Monoclinic V3InGa2O9 from first principles

The starting structure is that of InMnO3 (Cmc21), with Mn replaced by V, and the In on one of its sites replaced by Ga.

VASP relaxed the atoms and the lattice in PBE+U, with PBE PAW potentials (O, V_pv, Ga_d, In_d), a 520 eV cutoff, Gaussian smearing of 0.05 eV, U = 3.25 eV on V d and 5×5×2 k-points along the computed cell's own vectors. r2SCAN was run once at that geometry, with no U, from the same starting spins. The spins are collinear and spin–orbit coupling is left out, so no moment has an orbital part. An atom's moment is the part within a sphere round it, so the atoms' moments needn't add up to the cell's. In a test, such moments on V to Ni lay typically 0.2 to 0.4 μB from measured ordered moments. In a test, a search of spin orders like the one below ended with antiparallel spins for three in four known antiferromagnets, and with parallel ones for seven in eight ferromagnets.

Computing times, on virtual CPUs of a shared Intel Xeon server
Method | k-points | Work | Runs | Total CPU time
PBE+U (VASP) | 5×5×2 | 1 cell of 30 atoms, relaxed | 28 | 46 h
r2SCAN (VASP) | 5×5×2 | 1 cell of 30 atoms, fixed geometry | 1 | 3.4 h
A total includes any relaxation, mostly from another method's geometry, and further runs for band edges, spin states, other properties or references, whose cells and meshes can differ.

The relaxed crystal lies within 0.1 Å of the higher symmetry Cmc21. In a test of crystals so near a higher symmetry, about one in twenty had stopped over 1 meV per atom short of its minimum. The PBE+U formation energy is against the pure elements, each relaxed by the same method but with no U on V. It includes the fitted corrections of Wang et al. (2021) that the Materials Project uses: −0.687 eV for each O and −1.700 eV for each V. In a test on known compounds, such values lay typically 0.05 eV per atom from measured enthalpies, and over 0.18 in one case of ten. It doesn't show whether the crystal is stable against other compounds.

The crystal is monoclinic (P21). Its 30-atom cell in POSCAR format:
V3InGa2O9
1.0
4.9359 -2.5929 0
5.2055 3.0599 0
0 0 12.2605
O V Ga In
18 6 4 2
Direct
0.5079 0.5332 0.478
0.4931 0.4655 0.978
0.8345 0.8747 0.4989
0.1825 0.2005 0.5003
0.1665 0.1241 0.9989
0.8185 0.7982 0.0003
0.8739 0.1521 0.3381
0.1302 0.5224 0.3386
0.5021 0.877 0.3322
0.1271 0.8467 0.8381
0.8708 0.4764 0.8386
0.4989 0.1217 0.8322
0.149 0.8022 0.1712
0.8528 0.4505 0.1706
0.4991 0.1635 0.1759
0.8521 0.1966 0.6712
0.1482 0.5482 0.6706
0.502 0.8353 0.6759
0.1614 0.5237 0.5136
0.5019 0.8499 0.5129
0.1587 0.8154 0.0139
0.8423 0.1834 0.5139
0.8396 0.4751 0.0136
0.4992 0.1488 0.0129
0.832 0.8754 0.2682
0.1713 0.2052 0.2676
0.169 0.1234 0.7682
0.8297 0.7935 0.7676
0.502 0.5188 0.2724
0.4991 0.4799 0.7724

Spin moments in μB, in the same order of atoms:
PBE+U: −0.02 −0.02 −0.04 −0.04 −0.04 −0.04 0.00 0.00 0.00 0.00 0.00 0.00 −0.01 −0.01 0.00 −0.01 −0.01 0.00 1.87 1.93 1.88 1.88 1.87 1.93 0.02 0.02 0.02 0.02 0.02 0.02
r2SCAN: −0.04 −0.04 −0.07 −0.07 −0.07 −0.07 0.00 0.00 0.00 0.00 0.00 0.00 0.01 0.01 0.01 0.01 0.01 0.01 1.82 1.90 1.84 1.84 1.82 1.90 0.02 0.02 0.02 0.02 0.03 0.03

Net spin moment of the 30-atom cell: PBE+U gives 12.00 μB, r2SCAN gives 12.01 μB
Formation energy: PBE+U gives −2.196 eV/atom
Volume: PBE+U gives 11.69 Å³ per atom

In PBE+U the state given has parallel spins, and a gap at the computed k-points. Its spins started with sizes of 3 μB on V. The crystal was first relaxed from a start with parallel spins, and two other patterns of signs were then tried at that geometry. The first state was taken further. The nearest other had antiparallel spins that cancel, and lay within 1 meV per atom of V of it, above or below. So small a difference leaves the true order open. While the symmetry was kept, the lowest of these states had partly filled d levels and no gap. So it was relaxed again with no symmetry, which lets the d orbitals fill otherwise. That lowered it by 26 meV per atom, and gave the structure and values here. The orders weren't compared again. Any distortions of under 0.02 Å were then averaged out. The crystal started in the space group Cmc21 and ended in P21. That change may belong to this one state at 0 K, and need not be seen in a sample.